Relaxed structures: Zn2GaAl

Hydrostatic pressure was applied to Zn2GaAl. The atoms and the lattice relaxed at each pressure.

Zn2GaAl (C2/m), relaxed in PBEsol (our DFT code):
{"group": "C2/m", "cell": {"a": 9.346, "b": 2.806, "c": 4.772, "beta": 99.73}, "sites": [["Al", "2d", 0, 0.5, 0.5], ["Ga", "2a", 0, 0, 0], ["Zn", "4i", 0.2473, 0, 0.7458]]}

Zn2GaAl (C2/m), relaxed in HSE06 (our DFT code):
{"group": "C2/m", "cell": {"a": 9.119, "b": 2.94, "c": 4.891, "beta": 99.49}, "sites": [["Al", "2d", 0, 0.5, 0.5], ["Ga", "2a", 0, 0, 0], ["Zn", "4i", 0.2485, 0, 0.745]]}

Zn2GaAl (C2/m), relaxed in HISS (our DFT code):
{"group": "C2/m", "cell": {"a": 9.073, "b": 2.923, "c": 4.86, "beta": 99.5}, "sites": [["Al", "2d", 0, 0.5, 0.5], ["Ga", "2a", 0, 0, 0], ["Zn", "4i", 0.2485, 0, 0.7449]]}

Zn2GaAl (C2/m), relaxed in LDA (CP2K):
{"group": "C2/m", "cell": {"a": 9.302, "b": 2.774, "c": 4.686, "beta": 99.37}, "sites": [["Al", "2d", 0, 0.5, 0.5], ["Ga", "2a", 0, 0, 0], ["Zn", "4i", 0.2466, 0, 0.745]]}

Zn2GaAl (C2/m), at 4 GPa, relaxed in r2SCAN (our DFT code):
{"group": "C2/m", "cell": {"a": 9.156, "b": 2.768, "c": 4.747, "beta": 99.76}, "sites": [["Al", "2d", 0, 0.5, 0.5], ["Ga", "2a", 0, 0, 0], ["Zn", "4i", 0.2474, 0, 0.7453]]}

Zn2GaAl (C2/m), at 4 GPa, relaxed in PBEsol (our DFT code):
{"group": "C2/m", "cell": {"a": 9.129, "b": 2.763, "c": 4.742, "beta": 99.81}, "sites": [["Al", "2d", 0, 0.5, 0.5], ["Ga", "2a", 0, 0, 0], ["Zn", "4i", 0.2478, 0, 0.7462]]}

Zn2GaAl (C2/m), at 4 GPa, relaxed in HSE06 (our DFT code):
{"group": "C2/m", "cell": {"a": 8.994, "b": 2.881, "c": 4.819, "beta": 99.94}, "sites": [["Al", "2d", 0, 0.5, 0.5], ["Ga", "2a", 0, 0, 0], ["Zn", "4i", 0.2487, 0, 0.7452]]}

Zn2GaAl (C2/m), at 4 GPa, relaxed in HISS (our DFT code):
{"group": "C2/m", "cell": {"a": 8.951, "b": 2.869, "c": 4.794, "beta": 99.9}, "sites": [["Al", "2d", 0, 0.5, 0.5], ["Ga", "2a", 0, 0, 0], ["Zn", "4i", 0.2488, 0, 0.7451]]}

Zn2GaAl (C2/m), at 8 GPa, relaxed in r2SCAN (our DFT code):
{"group": "C2/m", "cell": {"a": 9.039, "b": 2.735, "c": 4.693, "beta": 99.77}, "sites": [["Al", "2d", 0, 0.5, 0.5], ["Ga", "2a", 0, 0, 0], ["Zn", "4i", 0.2477, 0, 0.7457]]}

Zn2GaAl (C2/m), at 8 GPa, relaxed in PBEsol (our DFT code):
{"group": "C2/m", "cell": {"a": 9.014, "b": 2.729, "c": 4.686, "beta": 99.82}, "sites": [["Al", "2d", 0, 0.5, 0.5], ["Ga", "2a", 0, 0, 0], ["Zn", "4i", 0.248, 0, 0.7463]]}

Zn2GaAl (C2/m), at 8 GPa, relaxed in HSE06 (our DFT code):
{"group": "C2/m", "cell": {"a": 8.901, "b": 2.839, "c": 4.745, "beta": 99.9}, "sites": [["Al", "2d", 0, 0.5, 0.5], ["Ga", "2a", 0, 0, 0], ["Zn", "4i", 0.2487, 0, 0.7455]]}

Zn2GaAl (C2/m), at 8 GPa, relaxed in HISS (our DFT code):
{"group": "C2/m", "cell": {"a": 8.864, "b": 2.828, "c": 4.726, "beta": 99.93}, "sites": [["Al", "2d", 0, 0.5, 0.5], ["Ga", "2a", 0, 0, 0], ["Zn", "4i", 0.2488, 0, 0.7454]]}

Zn2GaAl (C2/m), at 12 GPa, relaxed in r2SCAN (our DFT code):
{"group": "C2/m", "cell": {"a": 8.941, "b": 2.708, "c": 4.645, "beta": 99.75}, "sites": [["Al", "2d", 0, 0.5, 0.5], ["Ga", "2a", 0, 0, 0], ["Zn", "4i", 0.2478, 0, 0.7459]]}

Zn2GaAl (C2/m), at 12 GPa, relaxed in PBEsol (our DFT code):
{"group": "C2/m", "cell": {"a": 8.912, "b": 2.701, "c": 4.639, "beta": 99.82}, "sites": [["Al", "2d", 0, 0.5, 0.5], ["Ga", "2a", 0, 0, 0], ["Zn", "4i", 0.2481, 0, 0.7465]]}

Zn2GaAl (C2/m), at 12 GPa, relaxed in HSE06 (our DFT code):
{"group": "C2/m", "cell": {"a": 8.826, "b": 2.804, "c": 4.684, "beta": 99.96}, "sites": [["Al", "2d", 0, 0.5, 0.5], ["Ga", "2a", 0, 0, 0], ["Zn", "4i", 0.2487, 0, 0.7456]]}

Zn2GaAl (C2/m), at 12 GPa, relaxed in HISS (our DFT code):
{"group": "C2/m", "cell": {"a": 8.786, "b": 2.794, "c": 4.672, "beta": 100.08}, "sites": [["Al", "2d", 0, 0.5, 0.5], ["Ga", "2a", 0, 0, 0], ["Zn", "4i", 0.2489, 0, 0.7455]]}

Zn2GaAl (C2/m), at 16 GPa, relaxed in r2SCAN (our DFT code):
{"group": "C2/m", "cell": {"a": 8.856, "b": 2.684, "c": 4.603, "beta": 99.75}, "sites": [["Al", "2d", 0, 0.5, 0.5], ["Ga", "2a", 0, 0, 0], ["Zn", "4i", 0.248, 0, 0.746]]}

Zn2GaAl (C2/m), at 16 GPa, relaxed in PBEsol (our DFT code):
{"group": "C2/m", "cell": {"a": 8.827, "b": 2.677, "c": 4.597, "beta": 99.81}, "sites": [["Al", "2d", 0, 0.5, 0.5], ["Ga", "2a", 0, 0, 0], ["Zn", "4i", 0.2482, 0, 0.7466]]}

Zn2GaAl (C2/m), at 16 GPa, relaxed in HSE06 (our DFT code):
{"group": "C2/m", "cell": {"a": 8.763, "b": 2.772, "c": 4.63, "beta": 99.98}, "sites": [["Al", "2d", 0, 0.5, 0.5], ["Ga", "2a", 0, 0, 0], ["Zn", "4i", 0.2487, 0, 0.7458]]}

Zn2GaAl (C2/m), at 16 GPa, relaxed in HISS (our DFT code):
{"group": "C2/m", "cell": {"a": 8.737, "b": 2.761, "c": 4.62, "beta": 100.2}, "sites": [["Al", "2d", 0, 0.5, 0.5], ["Ga", "2a", 0, 0, 0], ["Zn", "4i", 0.2489, 0, 0.7456]]}

Zn2GaAl (C2/m), at 16 GPa, relaxed in LDA (CP2K):
{"group": "C2/m", "cell": {"a": 8.771, "b": 2.657, "c": 4.553, "beta": 99.77}, "sites": [["Al", "2d", 0, 0.5, 0.5], ["Ga", "2a", 0, 0, 0], ["Zn", "4i", 0.2477, 0, 0.7458]]}
